Relaxed structures: Li4AgCl5

A uniaxial stress strained Li4AgCl5 along [1-100]. Positive strain is tensile. Indices refer to the conventional cell of the ordered crystal (R3m). The atoms and the rest of the lattice relaxed, so that the only stress is the imposed one.

Li4AgCl5 (R3m), relaxed in r2SCAN+D4:
{"group": "R3m", "cell": {"a": 3.881, "c": 48.92}, "sites": [["Ag", "3a", 0, 0, 0.1969], ["Cl", "3a", 0, 0, 0.1454], ["Cl", "3a", 0, 0, 0.3514], ["Cl", "3a", 0, 0, 0.5567], ["Cl", "3a", 0, 0, 0.7488], ["Cl", "3a", 0, 0, 0.954], ["Li", "3a", 0, 0, 0.0019], ["Li", "3a", 0, 0, 0.3993], ["Li", "3a", 0, 0, 0.6047], ["Li", "3a", 0, 0, 0.7967]]}

Li4AgCl5 (R3m), -2% uniaxial strain along [1-100], relaxed in r2SCAN:
{"group": "Cm", "cell": {"a": 6.623, "b": 3.946, "c": 16.517, "beta": 96.69}, "sites": [["Ag", "2a", 0.3084, 0.5, 0.4092], ["Cl", "2a", 0.0445, 0, 0.1378], ["Cl", "2a", 0.1472, 0.5, 0.9457], ["Cl", "2a", 0.2492, 0, 0.7535], ["Cl", "2a", 0.351, 0.5, 0.5633], ["Cl", "2a", 0.4443, 0, 0.33], ["Li", "2a", 0.1014, 0.5, 0.8023], ["Li", "2a", 0.2025, 0, 0.61], ["Li", "2a", 0.3964, 0, 0.1862], ["Li", "2a", 0.4993, 0.5, 0.9945]]}

Li4AgCl5 (R3m), -2% uniaxial strain along [1-100], relaxed in PBEsol:
{"group": "Cm", "cell": {"a": 6.609, "b": 3.938, "c": 16.283, "beta": 96.72}, "sites": [["Ag", "2a", 0.3062, 0.5, 0.4083], ["Cl", "2a", 0.0453, 0, 0.1396], ["Cl", "2a", 0.1472, 0.5, 0.9462], ["Cl", "2a", 0.2492, 0, 0.7527], ["Cl", "2a", 0.3518, 0.5, 0.5619], ["Cl", "2a", 0.4438, 0, 0.3331], ["Li", "2a", 0.1012, 0.5, 0.8011], ["Li", "2a", 0.2031, 0, 0.6075], ["Li", "2a", 0.3971, 0, 0.1876], ["Li", "2a", 0.4992, 0.5, 0.9945]]}

Li4AgCl5 (R3m), -2% uniaxial strain along [1-100], relaxed in r2SCAN+D4:
{"group": "Cm", "cell": {"a": 6.587, "b": 3.925, "c": 16.469, "beta": 96.64}, "sites": [["Ag", "2a", 0.3087, 0.5, 0.4096], ["Cl", "2a", 0.0447, 0, 0.1377], ["Cl", "2a", 0.1469, 0.5, 0.9456], ["Cl", "2a", 0.2489, 0, 0.7534], ["Cl", "2a", 0.3511, 0.5, 0.5635], ["Cl", "2a", 0.4443, 0, 0.3295], ["Li", "2a", 0.1011, 0.5, 0.8024], ["Li", "2a", 0.2027, 0, 0.6102], ["Li", "2a", 0.3966, 0, 0.1861], ["Li", "2a", 0.4991, 0.5, 0.9946]]}

Li4AgCl5 (R3m), -1% uniaxial strain along [1-100], relaxed in r2SCAN:
{"group": "Cm", "cell": {"a": 6.691, "b": 3.923, "c": 16.515, "beta": 97.27}, "sites": [["Ag", "2a", 0.3048, 0.5, 0.409], ["Cl", "2a", 0.0454, 0, 0.138], ["Cl", "2a", 0.1478, 0.5, 0.9458], ["Cl", "2a", 0.2503, 0, 0.7536], ["Cl", "2a", 0.3536, 0.5, 0.5634], ["Cl", "2a", 0.4433, 0, 0.3301], ["Li", "2a", 0.101, 0.5, 0.8022], ["Li", "2a", 0.2036, 0, 0.6099], ["Li", "2a", 0.3959, 0, 0.1862], ["Li", "2a", 0.4985, 0.5, 0.9944]]}

Li4AgCl5 (R3m), -1% uniaxial strain along [1-100], relaxed in PBEsol:
{"group": "Cm", "cell": {"a": 6.676, "b": 3.915, "c": 16.28, "beta": 97.36}, "sites": [["Ag", "2a", 0.305, 0.5, 0.4081], ["Cl", "2a", 0.046, 0, 0.1398], ["Cl", "2a", 0.1481, 0.5, 0.9463], ["Cl", "2a", 0.25, 0, 0.7528], ["Cl", "2a", 0.3524, 0.5, 0.562], ["Cl", "2a", 0.4446, 0, 0.3333], ["Li", "2a", 0.1006, 0.5, 0.801], ["Li", "2a", 0.2022, 0, 0.6073], ["Li", "2a", 0.3965, 0, 0.1875], ["Li", "2a", 0.4987, 0.5, 0.9944]]}

Li4AgCl5 (R3m), -1% uniaxial strain along [1-100], relaxed in r2SCAN+D4:
{"group": "Cm", "cell": {"a": 6.654, "b": 3.902, "c": 16.468, "beta": 97.24}, "sites": [["Ag", "2a", 0.3049, 0.5, 0.4094], ["Cl", "2a", 0.0453, 0, 0.1379], ["Cl", "2a", 0.1478, 0.5, 0.9457], ["Cl", "2a", 0.2503, 0, 0.7535], ["Cl", "2a", 0.3536, 0.5, 0.5636], ["Cl", "2a", 0.4432, 0, 0.3296], ["Li", "2a", 0.101, 0.5, 0.8023], ["Li", "2a", 0.2037, 0, 0.61], ["Li", "2a", 0.3959, 0, 0.186], ["Li", "2a", 0.4985, 0.5, 0.9945]]}

Li4AgCl5 (R3m), +1% uniaxial strain along [1-100], relaxed in r2SCAN:
{"group": "Cm", "cell": {"a": 6.827, "b": 3.884, "c": 16.49, "beta": 98.37}, "sites": [["Ag", "2a", 0.1985, 0, 0.5916], ["Cl", "2a", 0.0561, 0.5, 0.6694], ["Cl", "2a", 0.1445, 0, 0.4363], ["Cl", "2a", 0.248, 0.5, 0.2461], ["Cl", "2a", 0.3507, 0, 0.0538], ["Cl", "2a", 0.4533, 0.5, 0.8616], ["Li", "2a", 0.0025, 0, 0.0059], ["Li", "2a", 0.1052, 0.5, 0.8141], ["Li", "2a", 0.2971, 0.5, 0.3906], ["Li", "2a", 0.3998, 0, 0.1981]]}

Li4AgCl5 (R3m), +1% uniaxial strain along [1-100], relaxed in PBEsol:
{"group": "Cm", "cell": {"a": 6.811, "b": 3.874, "c": 16.255, "beta": 98.47}, "sites": [["Ag", "2a", 0.199, 0, 0.5925], ["Cl", "2a", 0.0549, 0.5, 0.6662], ["Cl", "2a", 0.1448, 0, 0.4377], ["Cl", "2a", 0.2483, 0.5, 0.2469], ["Cl", "2a", 0.3505, 0, 0.0533], ["Cl", "2a", 0.4527, 0.5, 0.8598], ["Li", "2a", 0.0025, 0, 0.0058], ["Li", "2a", 0.1049, 0.5, 0.8127], ["Li", "2a", 0.298, 0.5, 0.3931], ["Li", "2a", 0.4003, 0, 0.1994]]}

Li4AgCl5 (R3m), +1% uniaxial strain along [1-100], relaxed in r2SCAN+D4:
{"group": "Cm", "cell": {"a": 6.789, "b": 3.862, "c": 16.446, "beta": 98.36}, "sites": [["Ag", "2a", 0.1986, 0, 0.5912], ["Cl", "2a", 0.0564, 0.5, 0.6699], ["Cl", "2a", 0.1443, 0, 0.4361], ["Cl", "2a", 0.248, 0.5, 0.2462], ["Cl", "2a", 0.3507, 0, 0.0539], ["Cl", "2a", 0.4533, 0.5, 0.8617], ["Li", "2a", 0.0025, 0, 0.0058], ["Li", "2a", 0.1052, 0.5, 0.8142], ["Li", "2a", 0.297, 0.5, 0.3904], ["Li", "2a", 0.3998, 0, 0.1981]]}

Li4AgCl5 (R3m), +2% uniaxial strain along [1-100], relaxed in r2SCAN:
{"group": "Cm", "cell": {"a": 6.894, "b": 3.867, "c": 16.47, "beta": 98.85}, "sites": [["Ag", "2a", 0.2006, 0, 0.5919], ["Cl", "2a", 0.056, 0.5, 0.6692], ["Cl", "2a", 0.1432, 0, 0.4361], ["Cl", "2a", 0.2471, 0.5, 0.2459], ["Cl", "2a", 0.35, 0, 0.0536], ["Cl", "2a", 0.4528, 0.5, 0.8613], ["Li", "2a", 0.003, 0, 0.006], ["Li", "2a", 0.1059, 0.5, 0.8142], ["Li", "2a", 0.2971, 0.5, 0.3908], ["Li", "2a", 0.4001, 0, 0.1983]]}

Li4AgCl5 (R3m), +2% uniaxial strain along [1-100], relaxed in PBEsol:
{"group": "Cm", "cell": {"a": 6.879, "b": 3.855, "c": 16.234, "beta": 98.99}, "sites": [["Ag", "2a", 0.2009, 0, 0.5929], ["Cl", "2a", 0.0547, 0.5, 0.6659], ["Cl", "2a", 0.1435, 0, 0.4375], ["Cl", "2a", 0.2474, 0.5, 0.2467], ["Cl", "2a", 0.3498, 0, 0.0531], ["Cl", "2a", 0.452, 0.5, 0.8595], ["Li", "2a", 0.0031, 0, 0.006], ["Li", "2a", 0.1055, 0.5, 0.8129], ["Li", "2a", 0.2981, 0.5, 0.3934], ["Li", "2a", 0.4007, 0, 0.1996]]}

Li4AgCl5 (R3m), +2% uniaxial strain along [1-100], relaxed in r2SCAN+D4:
{"group": "Cm", "cell": {"a": 6.857, "b": 3.845, "c": 16.425, "beta": 98.84}, "sites": [["Ag", "2a", 0.2008, 0, 0.5915], ["Cl", "2a", 0.0565, 0.5, 0.6697], ["Cl", "2a", 0.143, 0, 0.4359], ["Cl", "2a", 0.247, 0.5, 0.246], ["Cl", "2a", 0.3499, 0, 0.0537], ["Cl", "2a", 0.4527, 0.5, 0.8614], ["Li", "2a", 0.003, 0, 0.006], ["Li", "2a", 0.106, 0.5, 0.8144], ["Li", "2a", 0.297, 0.5, 0.3906], ["Li", "2a", 0.4, 0, 0.1982]]}

Li4AgCl5 (R3m), +2% uniaxial strain along [1-100], other dimensions held, relaxed in r2SCAN:
{"group": "Cm", "cell": {"a": 6.894, "b": 3.902, "c": 16.513, "beta": 98.0}, "sites": [["Ag", "2a", 0.2023, 0, 0.5923], ["Cl", "2a", 0.0562, 0.5, 0.6687], ["Cl", "2a", 0.1419, 0, 0.4366], ["Cl", "2a", 0.2468, 0.5, 0.2461], ["Cl", "2a", 0.3501, 0, 0.0536], ["Cl", "2a", 0.4533, 0.5, 0.8611], ["Li", "2a", 0.0031, 0, 0.0058], ["Li", "2a", 0.1065, 0.5, 0.8138], ["Li", "2a", 0.2958, 0.5, 0.391], ["Li", "2a", 0.3999, 0, 0.1983]]}

Li4AgCl5 (R3m), +2% uniaxial strain along [1-100], other dimensions held, relaxed in PBEsol:
{"group": "Cm", "cell": {"a": 6.879, "b": 3.894, "c": 16.277, "beta": 98.1}, "sites": [["Ag", "2a", 0.2012, 0, 0.5933], ["Cl", "2a", 0.0539, 0.5, 0.6653], ["Cl", "2a", 0.1434, 0, 0.4381], ["Cl", "2a", 0.2477, 0.5, 0.247], ["Cl", "2a", 0.3499, 0, 0.0531], ["Cl", "2a", 0.4522, 0.5, 0.8592], ["Li", "2a", 0.0031, 0, 0.0058], ["Li", "2a", 0.1056, 0.5, 0.8123], ["Li", "2a", 0.2978, 0.5, 0.3937], ["Li", "2a", 0.4009, 0, 0.1996]]}

Li4AgCl5 (R3m), +2% uniaxial strain along [1-100], other dimensions held, relaxed in r2SCAN+D4:
{"group": "Cm", "cell": {"a": 6.856, "b": 3.881, "c": 16.466, "beta": 97.98}, "sites": [["Ag", "2a", 0.203, 0, 0.5918], ["Cl", "2a", 0.057, 0.5, 0.6692], ["Cl", "2a", 0.1412, 0, 0.4365], ["Cl", "2a", 0.2464, 0.5, 0.2462], ["Cl", "2a", 0.3501, 0, 0.0537], ["Cl", "2a", 0.4535, 0.5, 0.8612], ["Li", "2a", 0.0031, 0, 0.0058], ["Li", "2a", 0.1068, 0.5, 0.8139], ["Li", "2a", 0.2951, 0.5, 0.3909], ["Li", "2a", 0.3995, 0, 0.1983]]}
